Relaxed structures: Zr3TiN4

Biaxial strain was applied to Zr3TiN4 in the (010) plane. Positive strain is tensile. The atoms and the rest of the lattice relaxed, so that the only stress is the imposed one.

Zr3TiN4 (Pmmm), -1.6% biaxial strain in the (010) plane, relaxed in PBE (VASP):
{"group": "Pmmm", "cell": {"a": 3.146, "b": 4.563, "c": 6.292}, "sites": [["N", "1f", 0.5, 0.5, 0], ["N", "1h", 0.5, 0.5, 0.5], ["N", "2q", 0, 0, 0.2385], ["Ti", "1b", 0.5, 0, 0], ["Zr", "1d", 0.5, 0, 0.5], ["Zr", "2r", 0, 0.5, 0.2456]]}

Zr3TiN4 (Pmmm), -0.8% biaxial strain in the (010) plane, relaxed in PBE (VASP):
{"group": "Pmmm", "cell": {"a": 3.172, "b": 4.546, "c": 6.343}, "sites": [["N", "1f", 0.5, 0.5, 0], ["N", "1h", 0.5, 0.5, 0.5], ["N", "2q", 0, 0, 0.2391], ["Ti", "1b", 0.5, 0, 0], ["Zr", "1d", 0.5, 0, 0.5], ["Zr", "2r", 0, 0.5, 0.2452]]}

Zr3TiN4 (Pmmm), +0.8% biaxial strain in the (010) plane, relaxed in PBE (VASP):
{"group": "Pmmm", "cell": {"a": 3.223, "b": 4.512, "c": 6.445}, "sites": [["N", "1f", 0.5, 0.5, 0], ["N", "1h", 0.5, 0.5, 0.5], ["N", "2q", 0, 0, 0.2405], ["Ti", "1b", 0.5, 0, 0], ["Zr", "1d", 0.5, 0, 0.5], ["Zr", "2r", 0, 0.5, 0.2443]]}

Zr3TiN4 (Pmmm), +1.6% biaxial strain in the (010) plane, relaxed in PBE (VASP):
{"group": "Pmmm", "cell": {"a": 3.249, "b": 4.495, "c": 6.497}, "sites": [["N", "1f", 0.5, 0.5, 0], ["N", "1h", 0.5, 0.5, 0.5], ["N", "2q", 0, 0, 0.2414], ["Ti", "1b", 0.5, 0, 0], ["Zr", "1d", 0.5, 0, 0.5], ["Zr", "2r", 0, 0.5, 0.2438]]}

Zr3TiN4 (Pmmm), +1.6% biaxial strain in the (010) plane, other dimensions held, relaxed in PBE (VASP):
{"group": "Pmmm", "cell": {"a": 3.249, "b": 4.529, "c": 6.497}, "sites": [["N", "1f", 0.5, 0.5, 0], ["N", "1h", 0.5, 0.5, 0.5], ["N", "2q", 0, 0, 0.2414], ["Ti", "1b", 0.5, 0, 0], ["Zr", "1d", 0.5, 0, 0.5], ["Zr", "2r", 0, 0.5, 0.2439]]}
